Crystal record: Co3AgC (Pm-3m)

Co3AgC was built from Co3ZnC (Pm-3m) by replacing Zn by Ag.

How was it computed?
We optimised the atoms and lattice with plane-wave PBEsol in our DFT code, keeping the symmetry. We then ran r2SCAN+SOC (VASP) on the result. For comparison we relaxed it with the hybrid HSE06 (our DFT code).

Computing times, on virtual CPUs of a shared Intel Xeon server
Method | k-points | One run
PBEsol (our DFT code) | 11×11×11 | 40 s on 1 CPU
r2SCAN+SOC (VASP) | 11×11×11 | not given
r2SCAN (VASP) | 11×11×11 | not given
TASK (VASP) | 11×11×11 | not given
HSEsol (our DFT code) | 9×9×9 | 45 s on 8 CPUs
HSE06 (our DFT code) | 9×9×9 | 54 s on 8 CPUs
PBEsol+DMFT (w2dynamics) | 18×18×18 | not given
One run is the wall time to compute the 5-atom cell from scratch, at fixed geometry with those k-points, plus any analysis of its bands, orbitals and charges, which differs between methods. DMFT's k-points and times are for primitive cells, which can have fewer atoms, and one run covers its bands and all the iterations of its loop.

The formation energy's elemental references include diamond-cubic C. HSE06 tends to make a metal's bands too wide and its moments too large, so a GGA is often nearer to measurement. The density of states is a broadened average over interpolated bands, and can be 20% or more from the value at the Fermi level itself. Bulk Co3AgC was computed with parallel spins. At its relaxed geometry under PBEsol, one antiparallel start ends about 20 meV per magnetic atom higher, and no other order was tried.

Where are the atoms?
data_Co3AgC
_symmetry_space_group_name_H-M 'Pm-3m'
_symmetry_Int_Tables_number 221
_cell_length_a 3.76
_cell_length_b 3.76
_cell_length_c 3.76
_cell_angle_alpha 90
_cell_angle_beta 90
_cell_angle_gamma 90
loop_
_atom_site_label
_atom_site_fract_x
_atom_site_fract_y
_atom_site_fract_z
C1 0.5 0.5 0.5
Co1 0 0.5 0.5
Ag1 0 0 0

What does the calculation predict?
Property | Method and value
Formation energy (eV/atom) | PBEsol gives 0.211
Spin moment per atom (μB) | PBEsol gives 0.45, HSE06 gives 1.19, r2SCAN+SOC gives 0.93
Volume per atom (Å³) | PBEsol gives 10.63
Bulk modulus (GPa) | PBEsol gives 235
Density of states at E_F (states/eV per atom) | PBEsol gives 1.45, HSE06 gives 0.13, r2SCAN+SOC gives 0.39
Shear modulus (GPa) | PBEsol gives 98

It has no band gap in PBEsol, and the states at the Fermi level are mainly Co d. It has none in HSEsol or HSE06 either. Dynamical mean-field theory (PBEsol+DMFT in w2dynamics; U = 7.3 eV and J = 0.88 eV on Co d) describes the paramagnet at 600 K. Such results depend on U and J. The paramagnet is a metal whose quasiparticles are damped, so its mass enhancement is rough. It has a mass enhancement of 2.8 and no large unscreened d moment.

What is known of its stability?
At 0 K, PBEsol finds no imaginary vibration at the zone centre. In PBEsol it is unstable against its elements.